Computed properties of Nb2WAl12 (Cm)

Nb2WAl12 was derived from MoAl4 (Cm) by replacing 66.7% of the Mo by Nb in an ordered pattern, then replacing Mo by W.

We optimised the atoms and lattice with plane-wave r2SCAN in VASP, keeping the symmetry. For comparison we relaxed it with the machine-learned potential PET-OMat-S.

Computing times, on virtual CPUs of a shared Intel Xeon server
Method | k-points | One run
r2SCAN (VASP) | 7×7×6 | not given
r2SCAN (GPAW) | 7×7×6 | 11 min on 8 CPUs
TM (VASP) | 7×7×6 | not given
PET-OMat-S | n/a | under 1 s on 1 CPU
One run is the wall time to compute the 15-atom cell from scratch, at fixed geometry with those k-points, plus any analysis of its bands, orbitals and charges, which differs between methods.

The density of states is a broadened average over interpolated bands, and can be 20% or more from the value at the Fermi level itself.

Monoclinic, Cm (No. 8), with a = 5.314 Å, b = 17.930 Å, c = 5.263 Å, β = 99.9°
Al 2a (0.524, 0, 0.165), 2a (0.160, 0, 0.535), 4b (0.323, 0.3811, 0.228), 4b (0.214, 0.2674, 0.584), 4b (0.181, 0.1253, 0.809), 4b (0.169, 0.4241, 0.705), 4b (0.034, 0.2512, 0.075)
W 2a (0.010, 0, 0.013)
Nb 4b (0.336, 0.1346, 0.333)

At 0 K, PET-OMat-S finds almost no stiffness against one strain.

Formation energy (eV/atom): r2SCAN gives −0.188, PET-OMat-S gives −0.175
Volume per atom (Å³): r2SCAN gives 16.46, PET-OMat-S gives 16.76
Density of states within 0.4 eV of E_F (states/eV per atom): r2SCAN gives 0.41

It has no band gap in r2SCAN.